Relaxed structures: MnAlO3

In MnAlO3, every Mn atom was replaced by Fe or Co. Each began in the structure of MnAlO3, and the atoms and the lattice relaxed within its symmetry.

FeAlO3 (R-3), spin-polarized, relaxed in PBE (Quantum ESPRESSO):
{"group": "R-3", "cell": {"a": 4.957, "c": 13.601}, "sites": [["Al", "6c", 0, 0, 0.1534], ["Fe", "6c", 0, 0, 0.3623], ["O", "18f", 0.0136, 0.6997, 0.7546]]}

CoAlO3 (R-3), relaxed in PBE (Quantum ESPRESSO):
{"group": "R-3", "cell": {"a": 4.838, "c": 13.038}, "sites": [["Al", "6c", 0, 0, 0.1458], ["Co", "6c", 0, 0, 0.3444], ["O", "18f", 0.0002, 0.3041, 0.2491]]}
